Relaxed structures: Fe3CoMn2

Hydrostatic pressure was applied to Fe3CoMn2. The atoms and the lattice relaxed at each pressure.

Fe3CoMn2 (P4/mmm), spin-polarized, relaxed in LDA (VASP) (doubtful):
{"group": "P4/mmm", "cell": {"a": 2.397, "c": 10.186}, "sites": [["Co", "1c", 0.5, 0.5, 0], ["Fe", "1b", 0, 0, 0.5], ["Fe", "2g", 0, 0, 0.1662], ["Mn", "2h", 0.5, 0.5, 0.3327]]}

Fe3CoMn2 (P4/mmm), at 2.5 GPa, spin-polarized, relaxed in PBEsol (our DFT code) (doubtful):
{"group": "P4/mmm", "cell": {"a": 2.43, "c": 10.393}, "sites": [["Co", "1c", 0.5, 0.5, 0], ["Fe", "1b", 0, 0, 0.5], ["Fe", "2g", 0, 0, 0.1668], ["Mn", "2h", 0.5, 0.5, 0.335]]}

Fe3CoMn2 (P4/mmm), at 5 GPa, spin-polarized, relaxed in PBEsol (our DFT code) (doubtful):
{"group": "P4/mmm", "cell": {"a": 2.422, "c": 10.354}, "sites": [["Co", "1c", 0.5, 0.5, 0], ["Fe", "1b", 0, 0, 0.5], ["Fe", "2g", 0, 0, 0.1668], ["Mn", "2h", 0.5, 0.5, 0.3348]]}

Fe3CoMn2 (P4/mmm), at 5 GPa, spin-polarized, relaxed in r2SCAN (our DFT code) (doubtful):
{"group": "P4/mmm", "cell": {"a": 2.48, "c": 11.05}, "sites": [["Co", "1c", 0.5, 0.5, 0], ["Fe", "1b", 0, 0, 0.5], ["Fe", "2g", 0, 0, 0.1638], ["Mn", "2h", 0.5, 0.5, 0.3338]]}

Fe3CoMn2 (P4/mmm), at 10 GPa, spin-polarized, relaxed in PBEsol (our DFT code) (doubtful):
{"group": "P4/mmm", "cell": {"a": 2.407, "c": 10.279}, "sites": [["Co", "1c", 0.5, 0.5, 0], ["Fe", "1b", 0, 0, 0.5], ["Fe", "2g", 0, 0, 0.1668], ["Mn", "2h", 0.5, 0.5, 0.3344]]}

Fe3CoMn2 (P4/mmm), at 10 GPa, spin-polarized, relaxed in LDA (VASP) (doubtful):
{"group": "P4/mmm", "cell": {"a": 2.374, "c": 10.093}, "sites": [["Co", "1c", 0.5, 0.5, 0], ["Fe", "1b", 0, 0, 0.5], ["Fe", "2g", 0, 0, 0.166], ["Mn", "2h", 0.5, 0.5, 0.3327]]}

Fe3CoMn2 (P4/mmm), at 10 GPa, spin-polarized, relaxed in BEEF-vdW (VASP) (doubtful):
{"group": "P4/mmm", "cell": {"a": 2.459, "c": 10.555}, "sites": [["Co", "1c", 0.5, 0.5, 0], ["Fe", "1b", 0, 0, 0.5], ["Fe", "2g", 0, 0, 0.1666], ["Mn", "2h", 0.5, 0.5, 0.3356]]}

Fe3CoMn2 (P4/mmm), at 10 GPa, spin-polarized, relaxed in r2SCAN (our DFT code) (doubtful):
{"group": "P4/mmm", "cell": {"a": 2.459, "c": 10.92}, "sites": [["Co", "1c", 0.5, 0.5, 0], ["Fe", "1b", 0, 0, 0.5], ["Fe", "2g", 0, 0, 0.1646], ["Mn", "2h", 0.5, 0.5, 0.3342]]}
